TaNb2MoP4 (Pmm2)

The starting structure is that of MoP (P-6m2), with 1/2 of the Mo replaced by Nb and 1/4 of the Mo replaced by Ta in one ordered arrangement.

Method
VASP relaxed the cell in r2SCAN, with PBE PAW potentials (P, Nb_sv, Mo_sv, Ta_pv), a 520 eV cutoff, Gaussian smearing of 0.1 eV. A copy was also relaxed with PBEsol (VASP) and the machine-learned potential PET-OMat-S.

Computing times, on virtual CPUs of a shared Intel Xeon server
Method | k-points | One run
r2SCAN (VASP) | 11×11×3 | not given
r2SCAN (GPAW) | 11×11×3 | 2.4 min on 8 CPUs
PBEsol (VASP) | 11×11×3 | not given
LAK (VASP) | 11×11×3 | not given
PET-OMat-S | n/a | under 1 s on 1 CPU
One run is the wall time to compute the 8-atom cell from scratch, at fixed geometry with those k-points, plus any analysis of its bands, orbitals and charges, which differs between methods.

The formation energy's elemental references include orthorhombic P. The density of states is a broadened average over interpolated bands, and can be 20% or more from the value at the Fermi level itself.

Properties
Property | Method and value
Formation energy (eV/atom) | r2SCAN gives −0.971, PBEsol gives −0.987, PET-OMat-S gives −0.882
Volume per atom (Å³) | r2SCAN gives 15.54, PBEsol gives 15.19, PET-OMat-S gives 15.71
Bulk modulus (GPa) | PET-OMat-S gives 192
Density of states at E_F (states/eV per atom) | r2SCAN gives 0.31, PBEsol gives 0.33

It has no band gap in r2SCAN, and the states at the Fermi level are mainly Nb d and Mo d.

Stability
At 0 K, PET-OMat-S finds no imaginary vibration in a supercell of 32 atoms.

Structure
data_TaNb2MoP4
_symmetry_space_group_name_H-M 'Pmm2'
_symmetry_Int_Tables_number 25
_cell_length_a 3.278
_cell_length_b 3.306
_cell_length_c 11.472
_cell_angle_alpha 90
_cell_angle_beta 90
_cell_angle_gamma 90
loop_
_atom_site_label
_atom_site_fract_x
_atom_site_fract_y
_atom_site_fract_z
P1 0.5 0.5 0.9126
P2 0.5 0 0.6723
P3 0.5 0.5 0.4185
P4 0.5 0 0.164
Nb1 0 0 0.9952
Nb2 0 0.5 0.2495
Mo1 0 0.5 0.7492
Ta1 0 0 0.5053